Relaxed structures: Fe3C

Films of Fe3C with (100) faces were cut to different thicknesses. Each has the bulk's composition, and bare surfaces. The in-plane lattice was held at the bulk's, and all atoms relaxed.

Fe3C (Pnma), spin-polarized, relaxed in PBE:
{"group": "Pnma", "cell": {"a": 5.02, "b": 6.73, "c": 4.476}, "sites": [["C", "4c", 0.1231, 0.75, 0.5627], ["Fe", "4c", 0.0364, 0.25, 0.8361], ["Fe", "8d", 0.1764, 0.0684, 0.331]]}

The (100) surface of Fe3C (Pnma), 5.0 Å film, spin-polarized, relaxed in PBE:
16
Lattice="6.7298 0 0 0 4.4757 0 0 0 17.2812" pbc="T T F"
Fe 0.12 0.315 6.499
Fe 3.245 0.315 6.499
C 5.047 4.143 6.999
C 1.682 1.128 7.237
Fe 1.682 3.09 7.274
Fe 5.047 1.606 7.541
Fe 3.867 3.652 8.488
Fe 6.228 3.652 8.488
Fe 0.502 1.414 8.793
Fe 2.863 1.414 8.793
Fe 1.682 3.844 9.74
Fe 5.047 0.852 10.007
C 5.047 3.366 10.045
C 1.682 1.905 10.282
Fe 3.485 2.553 10.782
Fe 6.61 2.553 10.782

The (100) surface of Fe3C (Pnma), 7.5 Å film, spin-polarized, relaxed in PBE:
24
Lattice="6.7298 0 0 0 4.4757 0 0 0 19.7911" pbc="T T F"
Fe 0.298 0.465 6.531
Fe 3.067 0.465 6.531
C 5.047 4.389 6.841
Fe 1.682 2.802 7.183
Fe 5.047 1.566 7.649
C 1.682 0.283 7.907
Fe 3.852 3.716 8.3
Fe 6.243 3.716 8.3
Fe 0.447 1.472 8.973
Fe 2.918 1.472 8.973
C 5.047 2.511 9.361
Fe 1.682 3.757 9.649
Fe 5.047 0.719 10.143
C 1.682 1.965 10.43
Fe 3.812 3.004 10.818
Fe 6.283 3.004 10.818
Fe 0.487 0.76 11.491
Fe 2.878 0.76 11.491
C 5.047 4.193 11.884
Fe 1.682 2.91 12.142
Fe 5.047 1.673 12.608
C 1.682 0.087 12.95
Fe 3.663 4.011 13.26
Fe 6.432 4.011 13.26

The (100) surface of Fe3C (Pnma), 10.0 Å film, spin-polarized, relaxed in PBE:
32
Lattice="6.7298 0 0 0 4.4757 0 0 0 22.3009" pbc="T T F"
Fe 0.309 0.511 6.533
Fe 3.056 0.511 6.533
C 5.047 4.429 6.843
Fe 1.682 2.827 7.187
Fe 5.047 1.604 7.645
C 1.682 0.294 7.922
Fe 3.845 3.75 8.288
Fe 6.25 3.75 8.288
Fe 0.458 1.5 8.983
Fe 2.907 1.5 8.983
C 5.047 2.562 9.344
Fe 1.682 3.778 9.677
Fe 5.047 0.768 10.115
C 1.682 1.983 10.483
Fe 3.818 3.02 10.802
Fe 6.276 3.02 10.802
Fe 0.453 0.782 11.499
Fe 2.912 0.782 11.499
C 5.047 4.221 11.818
Fe 1.682 3.005 12.186
Fe 5.047 1.54 12.624
C 1.682 0.324 12.957
Fe 3.823 3.737 13.318
Fe 6.272 3.737 13.318
Fe 0.48 1.512 14.013
Fe 2.885 1.512 14.013
C 5.047 2.532 14.379
Fe 1.682 3.842 14.656
Fe 5.047 0.589 15.114
C 1.682 2.191 15.458
Fe 3.674 2.748 15.768
Fe 6.421 2.748 15.768

The (100) surface of Fe3C (Pnma), 12.5 Å film, spin-polarized, relaxed in PBE:
40
Lattice="6.7298 0 0 0 4.4757 0 0 0 24.8107" pbc="T T F"
Fe 0.309 0.486 6.53
Fe 3.056 0.486 6.53
C 5.047 4.396 6.835
Fe 1.682 2.79 7.185
Fe 5.047 1.573 7.641
C 1.682 0.255 7.92
Fe 3.844 3.718 8.281
Fe 6.25 3.718 8.281
Fe 0.458 1.469 8.982
Fe 2.907 1.469 8.982
C 5.047 2.531 9.34
Fe 1.682 3.754 9.68
Fe 5.047 0.731 10.107
C 1.682 1.965 10.49
Fe 3.813 2.988 10.792
Fe 6.281 2.988 10.792
Fe 0.465 0.755 11.507
Fe 2.9 0.755 11.507
C 5.047 4.18 11.799
Fe 1.682 2.982 12.207
Fe 5.047 1.494 12.604
C 1.682 0.296 13.011
Fe 3.83 3.72 13.303
Fe 6.265 3.72 13.303
Fe 0.448 1.487 14.018
Fe 2.917 1.487 14.018
C 5.047 2.51 14.321
Fe 1.682 3.744 14.703
Fe 5.047 0.722 15.131
C 1.682 1.945 15.471
Fe 3.823 3.007 15.829
Fe 6.272 3.007 15.829
Fe 0.479 0.757 16.529
Fe 2.886 0.757 16.529
C 5.047 4.22 16.89
Fe 1.682 2.903 17.17
Fe 5.047 1.686 17.626
C 1.682 0.079 17.975
Fe 3.674 3.989 18.281
Fe 6.421 3.989 18.281
